Relaxed structures: AgAlTe2

In AgAlTe2, every Al atom was replaced by Ga or In. Each began in the structure of AgAlTe2, and the atoms and the lattice relaxed within its symmetry.

AgGaTe2 (Amm2), relaxed in r2SCAN (VASP):
{"group": "Amm2", "cell": {"a": 8.93, "b": 8.834, "c": 12.644}, "sites": [["Ag", "4c", 0.2516, 0, 0.0052], ["Ag", "4d", 0, 0.2439, 0.2453], ["Ga", "4c", 0.248, 0, 0.491], ["Ga", "4e", 0.5, 0.2301, 0.2609], ["Te", "2a", 0, 0, 0.1184], ["Te", "2a", 0, 0, 0.6119], ["Te", "2b", 0.5, 0, 0.1307], ["Te", "2b", 0.5, 0, 0.6325], ["Te", "8f", 0.2549, 0.2493, 0.8754]]}

AgGaTe2 (Amm2), relaxed in PBEsol (VASP):
{"group": "Amm2", "cell": {"a": 8.836, "b": 8.756, "c": 12.526}, "sites": [["Ag", "4c", 0.2523, 0, 0.004], ["Ag", "4d", 0, 0.2434, 0.2451], ["Ga", "4c", 0.2483, 0, 0.4928], ["Ga", "4e", 0.5, 0.2312, 0.2605], ["Te", "2a", 0, 0, 0.1177], ["Te", "2a", 0, 0, 0.6166], ["Te", "2b", 0.5, 0, 0.1284], ["Te", "2b", 0.5, 0, 0.6327], ["Te", "8f", 0.2515, 0.2478, 0.875]]}

AgGaTe2 (Amm2), held on the lattice of AgAlTe2, relaxed in r2SCAN (VASP):
{"group": "Amm2", "cell": {"a": 8.912, "b": 8.847, "c": 12.645}, "sites": [["Ag", "4c", 0.2517, 0, 0.0046], ["Ag", "4d", 0, 0.2437, 0.2449], ["Ga", "4c", 0.2482, 0, 0.4913], ["Ga", "4e", 0.5, 0.2297, 0.261], ["Te", "2a", 0, 0, 0.1182], ["Te", "2a", 0, 0, 0.6124], ["Te", "2b", 0.5, 0, 0.1308], ["Te", "2b", 0.5, 0, 0.6329], ["Te", "8f", 0.2547, 0.2497, 0.8755]]}

AgGaTe2 (Amm2), held on the lattice of AgAlTe2, relaxed in PBEsol (VASP):
{"group": "Amm2", "cell": {"a": 8.84, "b": 8.771, "c": 12.521}, "sites": [["Ag", "4c", 0.2522, 0, 0.0038], ["Ag", "4d", 0, 0.2432, 0.245], ["Ga", "4c", 0.2483, 0, 0.4929], ["Ga", "4e", 0.5, 0.231, 0.2605], ["Te", "2a", 0, 0, 0.1176], ["Te", "2a", 0, 0, 0.6168], ["Te", "2b", 0.5, 0, 0.1283], ["Te", "2b", 0.5, 0, 0.6329], ["Te", "8f", 0.2515, 0.248, 0.875]]}
